Relaxed structures: NaY2AgSe4

One point defect at a time was put into NaY2AgSe4: Ag-on-Se antisite (next to 1 Ag, 2 Na and 3 Y); Ag-on-Y antisite (site 1 of 2); Ag vacancy. The perfect cell has 32 atoms. Its lattice was held, and the atoms relaxed.

A neutral Ag-on-Se antisite (next to 1 Ag, 2 Na and 3 Y) in NaY2AgSe4 (P2/m), 32-atom cell, spin-polarized, relaxed in r2SCAN:
32
Lattice="0 8.2647 0 -4.7019 -4.1323 -6.7311 -9.5951 0 6.697" pbc="T T T"
Se -7.128 -0.004 -4.987
Se -3.54 2.066 -4.969
Se -7.128 4.136 -4.987
Y -5.921 -2.066 -3.389
Y -9.501 0 -3.36
Y -5.927 2.066 -3.374
Y -9.501 4.132 -3.36
Y -2.331 0.078 -3.324
Y -2.331 4.054 -3.324
Se -8.298 -2.066 -1.781
Se -4.724 -0.013 -1.767
Se -8.316 2.066 -1.773
Se -4.724 4.146 -1.767
Ag -10.712 2.066 -0.06
Ag -10.598 -2.066 -0.036
Na -7.135 0.001 -0.005
Ag -3.663 2.066 -0.033
Na -7.135 4.132 -0.005
Na -0.073 4.265 -0.024
Na -0.073 8.132 -0.024
Ag -3.631 6.198 0.051
Ag -12.968 -2.066 1.512
Se -9.58 -0.009 1.729
Se -9.58 4.141 1.729
Se -5.971 2.066 1.766
Se -5.987 6.198 1.784
Y -8.372 2.066 3.33
Y -8.377 6.198 3.364
Se -10.817 6.198 4.868
Se -7.189 0.024 4.988
Se -10.735 2.066 4.998
Se -7.189 4.108 4.988

A neutral Ag-on-Se antisite (next to 1 Ag, 2 Na and 3 Y) in NaY2AgSe4 (P2/m), 32-atom cell, spin-polarized, relaxed in PBEsol:
32
Lattice="0 8.1813 0 -4.636 -4.0907 -6.5983 -9.4942 0 6.5882" pbc="T T T"
Se -7.068 -4.072 -4.899
Se -7.068 -0.019 -4.899
Se -3.458 2.045 -4.833
Y -5.862 -2.045 -3.357
Y -5.843 2.045 -3.305
Y -9.401 -0.003 -3.246
Y -2.3 0.081 -3.191
Y -2.3 4.01 -3.191
Y -9.401 4.094 -3.246
Se -8.181 -2.045 -1.708
Se -4.685 -0.07 -1.691
Se -8.182 2.045 -1.693
Se -4.685 4.161 -1.691
Se -1.216 6.136 -1.721
Ag -10.61 2.045 -0.499
Ag -3.549 2.045 -0.469
Ag -10.358 -2.045 -0.009
Na -7.06 -0.006 0.042
Na -7.06 4.097 0.042
Na -0.058 4.216 0.033
Na -0.058 8.056 0.033
Ag -3.635 6.136 0.318
Ag -12.735 -2.045 1.501
Se -9.527 -0.015 1.698
Se -5.863 2.045 1.721
Se -9.527 4.106 1.698
Se -5.964 6.136 1.799
Y -8.283 2.045 3.194
Y -8.321 6.136 3.357
Se -7.14 0.09 4.95
Se -7.14 4.001 4.95
Se -10.559 2.045 4.975

A neutral Ag-on-Y antisite (site 1 of 2) in NaY2AgSe4 (P2/m), 32-atom cell, relaxed in r2SCAN:
{"group": "C2/m", "cell": {"a": 16.421, "b": 8.265, "c": 11.701, "beta": 90.02}, "sites": [["Ag", "2a", 0, 0, 0], ["Ag", "2c", 0, 0, 0.5], ["Ag", "2d", 0, 0.5, 0.5], ["Ag", "4i", 0.24, 0.5, 0.9973], ["Na", "8j", 0.1255, 0.2466, 0.2474], ["Se", "4i", 0.003, 0, 0.7394], ["Se", "4i", 0.0035, 0.5, 0.7555], ["Se", "4i", 0.2433, 0.5, 0.745], ["Se", "4i", 0.2451, 0, 0.746], ["Se", "8j", 0.122, 0.2431, 0.9956], ["Se", "8j", 0.1279, 0.2496, 0.5037], ["Y", "2b", 0, 0.5, 0], ["Y", "4i", 0.2492, 0.5, 0.4996], ["Y", "8j", 0.1229, 0.2474, 0.7502]]}

A neutral Ag-on-Y antisite (site 1 of 2) in NaY2AgSe4 (P2/m), 32-atom cell, relaxed in PBEsol:
{"group": "C2/m", "cell": {"a": 16.128, "b": 8.181, "c": 11.556, "beta": 90.33}, "sites": [["Ag", "2a", 0, 0, 0], ["Ag", "2c", 0, 0, 0.5], ["Ag", "2d", 0, 0.5, 0.5], ["Ag", "4i", 0.2393, 0.5, 0.9948], ["Na", "8j", 0.1259, 0.2469, 0.2473], ["Se", "4i", 0.002, 0, 0.74], ["Se", "4i", 0.0027, 0.5, 0.755], ["Se", "4i", 0.2436, 0.5, 0.7453], ["Se", "4i", 0.2455, 0, 0.7471], ["Se", "8j", 0.1236, 0.2405, 0.9962], ["Se", "8j", 0.1259, 0.2494, 0.5031], ["Y", "2b", 0, 0.5, 0], ["Y", "4i", 0.2488, 0.5, 0.4993], ["Y", "8j", 0.1227, 0.2473, 0.7502]]}

A neutral Ag vacancy in NaY2AgSe4 (P2/m), 32-atom cell, relaxed in r2SCAN:
{"group": "C2/m", "cell": {"a": 16.421, "b": 8.265, "c": 11.701, "beta": 90.02}, "sites": [["Ag", "2d", 0, 0.5, 0.5], ["Ag", "4i", 0.2477, 0, 0.9979], ["Na", "8j", 0.1242, 0.248, 0.2527], ["Se", "4i", 0.0039, 0.5, 0.755], ["Se", "4i", 0.0052, 0, 0.7582], ["Se", "4i", 0.245, 0, 0.7458], ["Se", "4i", 0.2453, 0.5, 0.7498], ["Se", "8j", 0.1229, 0.2519, 0.9955], ["Se", "8j", 0.1293, 0.2575, 0.5061], ["Y", "2a", 0, 0, 0], ["Y", "2b", 0, 0.5, 0], ["Y", "4i", 0.2471, 0, 0.4973], ["Y", "8j", 0.1238, 0.2484, 0.7483]]}

A neutral Ag vacancy in NaY2AgSe4 (P2/m), 32-atom cell, relaxed in PBEsol:
{"group": "C2/m", "cell": {"a": 16.128, "b": 8.181, "c": 11.556, "beta": 90.33}, "sites": [["Ag", "2d", 0, 0.5, 0.5], ["Ag", "4i", 0.2436, 0, 0.9939], ["Na", "8j", 0.1239, 0.2483, 0.253], ["Se", "4i", 0.0038, 0.5, 0.7544], ["Se", "4i", 0.0052, 0, 0.7575], ["Se", "4i", 0.2462, 0, 0.7459], ["Se", "4i", 0.2463, 0.5, 0.7518], ["Se", "8j", 0.1249, 0.2531, 0.9964], ["Se", "8j", 0.1277, 0.2581, 0.5062], ["Y", "2a", 0, 0, 0], ["Y", "2b", 0, 0.5, 0], ["Y", "4i", 0.2469, 0, 0.4965], ["Y", "8j", 0.1244, 0.2486, 0.749]]}
